Relaxed structures: GaAl5N6

The amount of C in GaAl5N6 was varied, by putting it in place of one N atom (site 6 of 6) in cells of 24 and 12 atoms. In each cell the atoms and the lattice relaxed.

GaAl5N6 (Cm), relaxed in LAK (VASP):
{"group": "Cm", "cell": {"a": 16.267, "b": 3.13, "c": 5.042, "beta": 90.03}, "sites": [["Al", "2a", 0.0555, 0.5, 0.9989], ["Al", "2a", 0.1097, 0, 0.4994], ["Al", "2a", 0.2213, 0, 0.0007], ["Al", "2a", 0.3898, 0.5, 0.9997], ["Al", "2a", 0.4456, 0, 0.4996], ["Ga", "2a", 0.278, 0.5, 0.5011], ["N", "2a", 0.0556, 0.5, 0.3785], ["N", "2a", 0.1107, 0, 0.8784], ["N", "2a", 0.2187, 0, 0.3754], ["N", "2a", 0.278, 0.5, 0.8926], ["N", "2a", 0.3925, 0.5, 0.3773], ["N", "2a", 0.4446, 0, 0.8783]]}

GaAl5N6 (Cm), relaxed in LDA (CP2K):
{"group": "Cm", "cell": {"a": 16.07, "b": 3.094, "c": 4.987, "beta": 90.03}, "sites": [["Al", "2a", 0.0545, 0.5, 0.5003], ["Al", "2a", 0.1103, 0, 0.0003], ["Al", "2a", 0.2786, 0.5, 0.9996], ["Al", "2a", 0.3901, 0.5, 0.5005], ["Al", "2a", 0.4445, 0, 0.0011], ["Ga", "2a", 0.222, 0, 0.4981], ["N", "2a", 0.0554, 0.5, 0.1216], ["N", "2a", 0.1079, 0, 0.6225], ["N", "2a", 0.2221, 0, 0.1084], ["N", "2a", 0.2809, 0.5, 0.6243], ["N", "2a", 0.3893, 0.5, 0.1216], ["N", "2a", 0.4444, 0, 0.6216]]}

C substituting for N (site 6 of 6) in GaAl5N6 (Cm), 8.33% C, spin-polarized, relaxed in PBE (VASP):
24
Lattice="0.0026 3.1549 5.0654 -0.0022 3.1544 -5.0651 -8.2369 -1.5777 -0.004" pbc="T T T"
N -3.579 3.162 -3.159
C -6.419 1.577 -3.104
Ga -4.557 1.579 -2.529
Al -7.38 3.187 -2.543
Al -1.802 3.158 -2.532
N -7.338 -0.005 -0.613
N -7.337 3.158 -0.612
N -1.82 3.156 -0.614
N -4.57 4.732 -0.569
N -4.562 1.577 -0.526
Al -6.406 4.732 -0.05
Al -3.641 -0.004 0.005
Al -6.41 1.576 -0.036
Al -0.925 1.578 0.002
Al -3.639 3.158 0
Al -0.923 4.731 0.003
N -6.458 1.577 1.894
N -0.933 1.592 1.922
N -3.59 3.147 1.902
N -0.941 4.718 1.924
Ga -4.578 1.576 2.51
Al -7.38 3.122 2.521
Al -1.825 3.151 2.538
N -1.821 3.153 4.459

C substituting for N (site 6 of 6) in GaAl5N6 (Cm), 8.33% C, spin-polarized, relaxed in LDA (CP2K):
24
Lattice="0.0042 3.1054 4.9903 -0.0031 3.105 -4.9901 -8.1075 -1.554 -0.006" pbc="T T T"
C -6.32 1.55 -3.063
N -3.525 3.112 -3.112
Ga -4.487 1.555 -2.487
Al -7.264 3.133 -2.508
Al -1.774 3.109 -2.496
N -7.222 -0.006 -0.607
N -7.22 3.108 -0.606
N -1.791 3.107 -0.607
N -4.497 4.658 -0.563
N -4.489 1.552 -0.518
Al -3.583 -0.005 0.005
Al -6.31 1.551 -0.036
Al -0.91 1.553 0
Al -3.581 3.109 0
Al -6.306 4.656 -0.049
Al -0.907 4.656 0.002
N -6.355 1.551 1.866
N -0.917 1.567 1.892
N -3.535 3.098 1.874
N -0.925 4.643 1.894
Ga -4.508 1.551 2.474
Al -7.263 3.075 2.482
Al -1.796 3.102 2.5
N -1.791 3.103 4.391

C substituting for N (site 6 of 6) in GaAl5N6 (Cm), 16.7% C, relaxed in PBE (VASP):
12
Lattice="0 -3.1106 0 -0.0108 0 5.1385 -8.3377 1.5553 0.0174" pbc="T T T"
Al -0.935 -1.555 0.027
Al -3.675 0 0.017
C -6.468 -1.555 1.931
N -3.606 0 1.93
N -0.97 -1.555 1.957
Ga -4.608 -1.555 2.572
Al -7.552 0 2.636
Al -1.858 0 2.599
N -7.466 0 4.536
N -1.86 0 4.527
N -4.619 -1.555 4.574
Al -6.477 -1.555 5.069

C substituting for N (site 6 of 6) in GaAl5N6 (Cm), 16.7% C, relaxed in LAK (VASP):
12
Lattice="0 -3.0988 0 -0.0159 0 5.1193 -8.3127 1.5494 0.0256" pbc="T T T"
Al -0.932 -1.549 0.028
Al -3.66 0 0.02
C -6.459 -1.549 1.931
N -3.592 0 1.922
N -0.969 -1.549 1.951
Ga -4.594 -1.549 2.566
Al -7.539 0 2.64
Al -1.854 0 2.586
N -7.448 0 4.528
N -1.857 0 4.509
N -4.609 -1.549 4.566
Al -6.463 -1.549 5.057

C substituting for N (site 6 of 6) in GaAl5N6 (Cm), 16.7% C, relaxed in LDA (CP2K):
12
Lattice="0 -3.0593 0 -0.0097 0 5.0646 -8.2078 1.5296 0.0157" pbc="T T T"
Al -0.92 -1.53 0.026
Al -3.617 0 0.017
C -6.366 -1.53 1.901
N -0.954 -1.53 1.927
N -3.55 0 1.902
Ga -4.537 -1.53 2.539
Al -7.434 0 2.597
Al -1.828 0 2.561
N -4.546 -1.53 4.507
N -7.349 0 4.467
N -1.831 0 4.459
Al -6.375 -1.53 4.997
